Relaxed structures: MnFePt

A uniaxial stress strained MnFePt along [001]. Positive strain is tensile. Indices refer to the conventional cell of the ordered crystal (Fmm2). On the tetragonal axes of the simpler crystal in which Mn and Fe aren't told apart, [001] is of the type <001>. The atoms and the rest of the lattice relaxed, so that the only stress is the imposed one.

MnFePt (Fmm2), -3% uniaxial strain along [001], spin-polarized, relaxed in PBE (VASP):
{"group": "Fmm2", "cell": {"a": 3.848, "b": 3.864, "c": 10.455}, "sites": [["Fe", "4a", 0, 0, 0.3256], ["Mn", "4a", 0, 0, 0.6746], ["Pt", "4a", 0, 0, 0.9997]]}

MnFePt (Fmm2), -4.5% uniaxial strain along [001], spin-polarized, relaxed in PBE (VASP):
{"group": "Fmm2", "cell": {"a": 3.882, "b": 3.888, "c": 10.294}, "sites": [["Fe", "4a", 0, 0, 0.6745], ["Mn", "4a", 0, 0, 0.3251], ["Pt", "4a", 0, 0, 0.0004]]}

MnFePt (Fmm2), -4.5% uniaxial strain along [001], other dimensions held, spin-polarized, relaxed in PBE (VASP):
{"group": "Fmm2", "cell": {"a": 3.791, "b": 3.829, "c": 10.294}, "sites": [["Fe", "4a", 0, 0, 0.3241], ["Mn", "4a", 0, 0, 0.6759], ["Pt", "4a", 0, 0, 0]]}
